Relaxed structures: NTe

The crystal structure of NTe was changed from Cmcm to WC type or P21/c. The composition was held, and the atoms and the lattice relaxed within each structure's symmetry.

NTe (Cmcm), started as Cmcm, relaxed in LDA (Quantum ESPRESSO):
{"group": "Cmcm", "cell": {"a": 3.321, "b": 10.248, "c": 4.242}, "sites": [["N", "4c", 0, 0.4252, 0.75], ["Te", "4c", 0, 0.3775, 0.25]]}

NTe (Cmcm), started as Cmcm, relaxed in SCAN+rVV10 (VASP):
{"group": "Cmcm", "cell": {"a": 3.363, "b": 10.635, "c": 4.222}, "sites": [["N", "4c", 0, 0.4299, 0.75], ["Te", "4c", 0, 0.3833, 0.25]]}

NTe (P-6m2), unstable to distortion according to a learned potential, relaxed in r2SCAN+rVV10 (VASP):
{"group": "P-6m2", "cell": {"a": 3.212, "c": 3.339}, "sites": [["N", "1d", "1/3", "2/3", 0.5], ["Te", "1a", 0, 0, 0]]}

NTe (P-6m2), unstable to distortion according to a learned potential, relaxed in rev-vdW-DF2 (VASP):
{"group": "P-6m2", "cell": {"a": 3.24, "c": 3.347}, "sites": [["N", "1d", "1/3", "2/3", 0.5], ["Te", "1a", 0, 0, 0]]}

NTe (Cmcm), started as P21/c, relaxed in r2SCAN+rVV10 (VASP) (doubtful: two programs disagree under rev-vdW-DF2):
{"group": "Cmcm", "cell": {"a": 3.289, "b": 10.691, "c": 4.216}, "sites": [["N", "4c", 0, 0.4305, 0.75], ["Te", "4c", 0, 0.384, 0.25]]}

NTe (Cmcm), started as P21/c, relaxed in LDA (Quantum ESPRESSO):
{"group": "Cmcm", "cell": {"a": 3.291, "b": 10.268, "c": 4.243}, "sites": [["N", "4c", 0, 0.4253, 0.75], ["Te", "4c", 0, 0.3776, 0.25]]}

NTe (Cmcm), started as P21/c, relaxed in SCAN+rVV10 (VASP):
{"group": "Cmcm", "cell": {"a": 3.298, "b": 10.686, "c": 4.224}, "sites": [["N", "4c", 0, 0.4302, 0.75], ["Te", "4c", 0, 0.3837, 0.25]]}
